Relaxed structures: TiVSi2

In TiVSi2, every V atom was replaced by Nb, Mo or Ta. Each began in the structure of TiVSi2, and the atoms and the lattice relaxed within its symmetry.

TiVSi2 (Immm), relaxed in rev-vdW-DF2 (CP2K):
{"group": "Immm", "cell": {"a": 3.441, "b": 4.333, "c": 7.441}, "sites": [["Si", "4i", 0, 0, 0.2529], ["Ti", "2b", 0, 0.5, 0.5], ["V", "2d", 0, 0.5, 0]]}

TiNbSi2 (Immm), relaxed in r2SCAN (our DFT code):
{"group": "Immm", "cell": {"a": 3.567, "b": 4.518, "c": 7.513}, "sites": [["Nb", "2d", 0, 0.5, 0], ["Si", "4i", 0, 0, 0.2456], ["Ti", "2b", 0, 0.5, 0.5]]}

TiNbSi2 (Immm), relaxed in rev-vdW-DF2 (CP2K):
{"group": "Immm", "cell": {"a": 3.567, "b": 4.57, "c": 7.525}, "sites": [["Nb", "2d", 0, 0.5, 0], ["Si", "4i", 0, 0, 0.2451], ["Ti", "2b", 0, 0.5, 0.5]]}

TiMoSi2 (Immm), unstable to distortion according to a learned potential, relaxed in r2SCAN (our DFT code):
{"group": "Immm", "cell": {"a": 3.421, "b": 4.436, "c": 7.531}, "sites": [["Mo", "2d", 0, 0.5, 0], ["Si", "4i", 0, 0, 0.2475], ["Ti", "2b", 0, 0.5, 0.5]]}

TiMoSi2 (Immm), unstable to distortion according to a learned potential, relaxed in rev-vdW-DF2 (CP2K):
{"group": "Immm", "cell": {"a": 3.412, "b": 4.508, "c": 7.559}, "sites": [["Mo", "2d", 0, 0.5, 0], ["Si", "4i", 0, 0, 0.2474], ["Ti", "2b", 0, 0.5, 0.5]]}

TiTaSi2 (Immm), relaxed in PBEsol (our DFT code):
{"group": "Immm", "cell": {"a": 3.534, "b": 4.481, "c": 7.486}, "sites": [["Si", "4i", 0, 0, 0.2452], ["Ta", "2d", 0, 0.5, 0], ["Ti", "2b", 0, 0.5, 0.5]]}

TiTaSi2 (Immm), relaxed in r2SCAN (our DFT code):
{"group": "Immm", "cell": {"a": 3.556, "b": 4.516, "c": 7.493}, "sites": [["Si", "4i", 0, 0, 0.2455], ["Ta", "2d", 0, 0.5, 0], ["Ti", "2b", 0, 0.5, 0.5]]}

TiTaSi2 (Immm), relaxed in rev-vdW-DF2 (CP2K):
{"group": "Immm", "cell": {"a": 3.567, "b": 4.567, "c": 7.499}, "sites": [["Si", "4i", 0, 0, 0.2449], ["Ta", "2d", 0, 0.5, 0], ["Ti", "2b", 0, 0.5, 0.5]]}

TiNbSi2 (Immm), held on the lattice of TiVSi2, relaxed in PBEsol (our DFT code):
{"group": "Immm", "cell": {"a": 3.418, "b": 4.222, "c": 7.431}, "sites": [["Nb", "2d", 0, 0.5, 0], ["Si", "4i", 0, 0, 0.2461], ["Ti", "2b", 0, 0.5, 0.5]]}

TiNbSi2 (Immm), held on the lattice of TiVSi2, relaxed in r2SCAN (our DFT code):
{"group": "Immm", "cell": {"a": 3.446, "b": 4.235, "c": 7.448}, "sites": [["Nb", "2d", 0, 0.5, 0], ["Si", "4i", 0, 0, 0.2463], ["Ti", "2b", 0, 0.5, 0.5]]}

TiNbSi2 (Immm), held on the lattice of TiVSi2, relaxed in rev-vdW-DF2 (CP2K):
{"group": "Immm", "cell": {"a": 3.441, "b": 4.333, "c": 7.441}, "sites": [["Nb", "2d", 0, 0.5, 0], ["Si", "4i", 0, 0, 0.2455], ["Ti", "2b", 0, 0.5, 0.5]]}
